Computed properties of Ca4HfNb3N8 (R-3m)

The starting structure is a calculated one from the Alexandria database (agm004736445).

r2SCAN: meta-GGA DFT (our DFT code), gave the structure
PBEsol: plane-wave DFT (our DFT code), relaxed for itself
PET-OMat-S: machine-learned potential, relaxed for itself
HSE06: hybrid DFT (our DFT code), relaxed for itself

Computing times, on virtual CPUs of a shared AMD EPYC server
Method | k-points | One run
r2SCAN (our DFT code) | 7×7×7 | 84 s on 1 CPU
r2SCAN (VASP) | 7×7×7 | not given
PBEsol (our DFT code) | 7×7×7 | 63 s on 1 CPU
r2SCAN+SOC (our DFT code) | 7×7×7 | 78 s on 4 CPUs
HSE06 (our DFT code) | 7×7×7 | 51 s on 12 CPUs
PET-OMat-S | n/a | under 1 s on 1 CPU
PBEsol+DMFT (w2dynamics) | 6×6×6 | not given
One run is the wall time to compute the 16-atom cell from scratch, at fixed geometry with those k-points, plus any analysis of its bands, orbitals and charges, which differs between methods. DMFT's k-points and times are for primitive cells, which can have fewer atoms, and one run covers its bands and all the iterations of its loop.

HSE06 tends to make a metal's bands too wide and its moments too large, so a GGA is often nearer to measurement. The density of states is a broadened average over interpolated bands, and can be 20% or more from the value at the Fermi level itself.

Formation energy (eV/atom): r2SCAN gives −1.483, PBEsol gives −1.425, PET-OMat-S gives −1.302, HSE06 gives −1.301
Bulk modulus (GPa): PBEsol gives 200, PET-OMat-S gives 180, HSE06 gives 203
Density of states within 0.4 eV of E_F (states/eV per atom): r2SCAN gives 0.30, PBEsol gives 0.29, HSE06 gives 0.23
Shear modulus (GPa): PBEsol gives 149, PET-OMat-S gives 131, HSE06 gives 152

At 0 K, PBEsol finds no imaginary vibration at the zone centre.

data_Ca4HfNb3N8
_symmetry_space_group_name_H-M 'R-3m'
_symmetry_Int_Tables_number 166
_cell_length_a 6.397
_cell_length_b 6.397
_cell_length_c 16.656
_cell_angle_alpha 90
_cell_angle_beta 90
_cell_angle_gamma 120
loop_
_atom_site_label
_atom_site_fract_x
_atom_site_fract_y
_atom_site_fract_z
N1 0 0 0.2383
N2 0.1646 0.3293 0.0955
Ca1 0 0 0
Ca2 0 0.5 0
Nb1 0 0.5 0.5
Hf1 0 0 0.5